Tetragonal CrCo3Tl2Se4 from first principles

The starting structure is that of Co3NiTl2Se4 (P-4m2), with Ni replaced by Cr.

Method
rev-vdW-DF2: plane-wave DFT (VASP), gave the structure

Computing times, on virtual CPUs of a shared server
Method | k-points | One run
rev-vdW-DF2 (VASP) | 9×9×3 | 5.8 min on 8 CPUs
One run is the wall time to compute the 10-atom cell from scratch, at fixed geometry with those k-points, plus any analysis of its bands, orbitals and charges, which differs between methods.

Properties


The spins were started parallel, and another order may lie lower. The k-mesh alone can make changes of about 3% in the density of states, so its trend here is hardly resolved.

Structure
The crystal is tetragonal (P-4m2). Its primitive cell in POSCAR format:
CrCo3Tl2Se4
1.0
2.7254 0 2.7254
2.7254 0 -2.7254
0 13.6191 0
Cr Co Se Tl
1 3 4 2
Direct
0.5 0.5 0
0 0 0.5
0 0 0
0.5 0.5 0.5
0 0.5 0.8961
0.5 0 0.4024
0.5 0 0.1039
0 0.5 0.5976
0.5 0 0.7311
0 0.5 0.2689